Relaxed structures: MoPd9Ag2

In MoPd9Ag2, one Pd atom in 18 (site 1 of 4) was replaced by Cu, Pt or Au. All runs used one cell of 24 atoms, in which the atoms and the lattice relaxed.

MoPd9Ag2 (P4/mmm), relaxed in vdW-DF3-opt1 (Quantum ESPRESSO):
{"group": "P4/mmm", "cell": {"a": 3.923, "c": 11.786}, "sites": [["Ag", "2g", 0, 0, 0.3324], ["Mo", "1a", 0, 0, 0], ["Pd", "1c", 0.5, 0.5, 0], ["Pd", "2e", 0, 0.5, 0.5], ["Pd", "2h", 0.5, 0.5, 0.3287], ["Pd", "4i", 0, 0.5, 0.1582]]}

MoPd9Ag2 (P4/mmm), relaxed in r2SCAN+rVV10 (our DFT code):
{"group": "P4/mmm", "cell": {"a": 3.915, "c": 11.784}, "sites": [["Ag", "2g", 0, 0, 0.3325], ["Mo", "1a", 0, 0, 0], ["Pd", "1c", 0.5, 0.5, 0], ["Pd", "2e", 0, 0.5, 0.5], ["Pd", "2h", 0.5, 0.5, 0.3284], ["Pd", "4i", 0, 0.5, 0.158]]}

MoPd9Ag2 (P4/mmm), relaxed in HSE06 (our DFT code):
{"group": "P4/mmm", "cell": {"a": 3.915, "c": 11.985}, "sites": [["Ag", "2g", 0, 0, 0.3315], ["Mo", "1a", 0, 0, 0], ["Pd", "1c", 0.5, 0.5, 0], ["Pd", "2e", 0, 0.5, 0.5], ["Pd", "2h", 0.5, 0.5, 0.3254], ["Pd", "4i", 0, 0.5, 0.1545]]}

Cu substituting for Pd (site 1 of 4) in MoPd9Ag2 (P4/mmm), 1 in 18, relaxed in r2SCAN (our DFT code):
{"group": "I4/mmm", "cell": {"a": 5.548, "c": 23.65}, "sites": [["Ag", "8g", 0, 0.5, 0.1657], ["Cu", "2a", 0, 0, 0], ["Mo", "4c", 0, 0.5, 0], ["Pd", "2b", 0, 0, 0.5], ["Pd", "4e", 0, 0, 0.1632], ["Pd", "4e", 0, 0, 0.3372], ["Pd", "8f", 0.25, 0.25, 0.25], ["Pd", "16m", 0.2467, 0.2467, 0.0769]]}

Cu substituting for Pd (site 1 of 4) in MoPd9Ag2 (P4/mmm), 1 in 18, relaxed in PBEsol (our DFT code):
{"group": "I4/mmm", "cell": {"a": 5.504, "c": 23.418}, "sites": [["Ag", "8g", 0, 0.5, 0.1657], ["Cu", "2a", 0, 0, 0], ["Mo", "4c", 0, 0.5, 0], ["Pd", "2b", 0, 0, 0.5], ["Pd", "4e", 0, 0, 0.1639], ["Pd", "4e", 0, 0, 0.3365], ["Pd", "8f", 0.25, 0.25, 0.25], ["Pd", "16m", 0.247, 0.247, 0.0776]]}

Cu substituting for Pd (site 1 of 4) in MoPd9Ag2 (P4/mmm), 1 in 18, relaxed in vdW-DF3-opt1 (Quantum ESPRESSO):
{"group": "I4/mmm", "cell": {"a": 5.532, "c": 23.539}, "sites": [["Ag", "8g", 0, 0.5, 0.1657], ["Cu", "2a", 0, 0, 0], ["Mo", "4c", 0, 0.5, 0], ["Pd", "2b", 0, 0, 0.5], ["Pd", "4e", 0, 0, 0.1637], ["Pd", "4e", 0, 0, 0.3367], ["Pd", "8f", 0.25, 0.25, 0.25], ["Pd", "16m", 0.2468, 0.2468, 0.0774]]}

Cu substituting for Pd (site 1 of 4) in MoPd9Ag2 (P4/mmm), 1 in 18, relaxed in r2SCAN+rVV10 (our DFT code):
{"group": "I4/mmm", "cell": {"a": 5.523, "c": 23.521}, "sites": [["Ag", "8g", 0, 0.5, 0.1657], ["Cu", "2a", 0, 0, 0], ["Mo", "4c", 0, 0.5, 0], ["Pd", "2b", 0, 0, 0.5], ["Pd", "4e", 0, 0, 0.1635], ["Pd", "4e", 0, 0, 0.3369], ["Pd", "8f", 0.25, 0.25, 0.25], ["Pd", "16m", 0.2468, 0.2468, 0.0773]]}

Cu substituting for Pd (site 1 of 4) in MoPd9Ag2 (P4/mmm), 1 in 18, relaxed in HSE06 (our DFT code):
{"group": "I4/mmm", "cell": {"a": 5.542, "c": 23.779}, "sites": [["Ag", "8g", 0, 0.5, 0.1652], ["Cu", "2a", 0, 0, 0], ["Mo", "4c", 0, 0.5, 0], ["Pd", "2b", 0, 0, 0.5], ["Pd", "4e", 0, 0, 0.1619], ["Pd", "4e", 0, 0, 0.3383], ["Pd", "8f", 0.25, 0.25, 0.25], ["Pd", "16m", 0.2466, 0.2466, 0.0756]]}

Pt substituting for Pd (site 1 of 4) in MoPd9Ag2 (P4/mmm), 1 in 18, relaxed in r2SCAN (our DFT code):
{"group": "I4/mmm", "cell": {"a": 5.561, "c": 23.718}, "sites": [["Ag", "8g", 0, 0.5, 0.1663], ["Mo", "4c", 0, 0.5, 0], ["Pd", "2b", 0, 0, 0.5], ["Pd", "4e", 0, 0, 0.1644], ["Pd", "4e", 0, 0, 0.3362], ["Pd", "8f", 0.25, 0.25, 0.25], ["Pd", "16m", 0.2496, 0.2496, 0.4209], ["Pt", "2a", 0, 0, 0]]}

Pt substituting for Pd (site 1 of 4) in MoPd9Ag2 (P4/mmm), 1 in 18, relaxed in PBEsol (our DFT code):
{"group": "I4/mmm", "cell": {"a": 5.522, "c": 23.452}, "sites": [["Ag", "8g", 0, 0.5, 0.1664], ["Mo", "4c", 0, 0.5, 0], ["Pd", "2b", 0, 0, 0.5], ["Pd", "4e", 0, 0, 0.1648], ["Pd", "4e", 0, 0, 0.3356], ["Pd", "8f", 0.25, 0.25, 0.25], ["Pd", "16m", 0.2496, 0.2496, 0.4204], ["Pt", "2a", 0, 0, 0]]}

Pt substituting for Pd (site 1 of 4) in MoPd9Ag2 (P4/mmm), 1 in 18, relaxed in vdW-DF3-opt1 (Quantum ESPRESSO):
{"group": "I4/mmm", "cell": {"a": 5.55, "c": 23.585}, "sites": [["Ag", "8g", 0, 0.5, 0.1664], ["Mo", "4c", 0, 0.5, 0], ["Pd", "2b", 0, 0, 0.5], ["Pd", "4e", 0, 0, 0.1647], ["Pd", "4e", 0, 0, 0.3357], ["Pd", "8f", 0.25, 0.25, 0.25], ["Pd", "16m", 0.2496, 0.2496, 0.4205], ["Pt", "2a", 0, 0, 0]]}

Pt substituting for Pd (site 1 of 4) in MoPd9Ag2 (P4/mmm), 1 in 18, relaxed in r2SCAN+rVV10 (our DFT code):
{"group": "I4/mmm", "cell": {"a": 5.538, "c": 23.578}, "sites": [["Ag", "8g", 0, 0.5, 0.1664], ["Mo", "4c", 0, 0.5, 0], ["Pd", "2b", 0, 0, 0.5], ["Pd", "4e", 0, 0, 0.1646], ["Pd", "4e", 0, 0, 0.3359], ["Pd", "8f", 0.25, 0.25, 0.25], ["Pd", "16m", 0.2496, 0.2496, 0.4206], ["Pt", "2a", 0, 0, 0]]}

Pt substituting for Pd (site 1 of 4) in MoPd9Ag2 (P4/mmm), 1 in 18, relaxed in HSE06 (our DFT code):
{"group": "I4/mmm", "cell": {"a": 5.539, "c": 23.968}, "sites": [["Ag", "8g", 0, 0.5, 0.1659], ["Mo", "4c", 0, 0.5, 0], ["Pd", "2b", 0, 0, 0.5], ["Pd", "4e", 0, 0, 0.1633], ["Pd", "4e", 0, 0, 0.3373], ["Pd", "8f", 0.25, 0.25, 0.25], ["Pd", "16m", 0.2497, 0.2497, 0.4222], ["Pt", "2a", 0, 0, 0]]}

Au substituting for Pd (site 1 of 4) in MoPd9Ag2 (P4/mmm), 1 in 18, relaxed in r2SCAN (our DFT code):
{"group": "I4/mmm", "cell": {"a": 5.58, "c": 23.707}, "sites": [["Ag", "8g", 0, 0.5, 0.1666], ["Au", "2a", 0, 0, 0], ["Mo", "4c", 0, 0.5, 0], ["Pd", "2b", 0, 0, 0.5], ["Pd", "4e", 0, 0, 0.1642], ["Pd", "4e", 0, 0, 0.3355], ["Pd", "8f", 0.25, 0.25, 0.25], ["Pd", "16m", 0.2486, 0.2486, 0.4206]]}

Au substituting for Pd (site 1 of 4) in MoPd9Ag2 (P4/mmm), 1 in 18, relaxed in PBEsol (our DFT code):
{"group": "I4/mmm", "cell": {"a": 5.537, "c": 23.461}, "sites": [["Ag", "8g", 0, 0.5, 0.1666], ["Au", "2a", 0, 0, 0], ["Mo", "4c", 0, 0.5, 0], ["Pd", "2b", 0, 0, 0.5], ["Pd", "4e", 0, 0, 0.1648], ["Pd", "4e", 0, 0, 0.335], ["Pd", "8f", 0.25, 0.25, 0.25], ["Pd", "16m", 0.2487, 0.2487, 0.4201]]}

Au substituting for Pd (site 1 of 4) in MoPd9Ag2 (P4/mmm), 1 in 18, relaxed in vdW-DF3-opt1 (Quantum ESPRESSO):
{"group": "I4/mmm", "cell": {"a": 5.566, "c": 23.59}, "sites": [["Ag", "8g", 0, 0.5, 0.1666], ["Au", "2a", 0, 0, 0], ["Mo", "4c", 0, 0.5, 0], ["Pd", "2b", 0, 0, 0.5], ["Pd", "4e", 0, 0, 0.1646], ["Pd", "4e", 0, 0, 0.3351], ["Pd", "8f", 0.25, 0.25, 0.25], ["Pd", "16m", 0.2487, 0.2487, 0.4202]]}

Au substituting for Pd (site 1 of 4) in MoPd9Ag2 (P4/mmm), 1 in 18, relaxed in r2SCAN+rVV10 (our DFT code):
{"group": "I4/mmm", "cell": {"a": 5.556, "c": 23.573}, "sites": [["Ag", "8g", 0, 0.5, 0.1666], ["Au", "2a", 0, 0, 0], ["Mo", "4c", 0, 0.5, 0], ["Pd", "2b", 0, 0, 0.5], ["Pd", "4e", 0, 0, 0.1645], ["Pd", "4e", 0, 0, 0.3353], ["Pd", "8f", 0.25, 0.25, 0.25], ["Pd", "16m", 0.2486, 0.2486, 0.4203]]}

Au substituting for Pd (site 1 of 4) in MoPd9Ag2 (P4/mmm), 1 in 18, relaxed in HSE06 (our DFT code):
{"group": "I4/mmm", "cell": {"a": 5.553, "c": 24.009}, "sites": [["Ag", "8g", 0, 0.5, 0.1661], ["Au", "2a", 0, 0, 0], ["Mo", "4c", 0, 0.5, 0], ["Pd", "2b", 0, 0, 0.5], ["Pd", "4e", 0, 0, 0.1628], ["Pd", "4e", 0, 0, 0.3367], ["Pd", "8f", 0.25, 0.25, 0.25], ["Pd", "16m", 0.2487, 0.2487, 0.422]]}
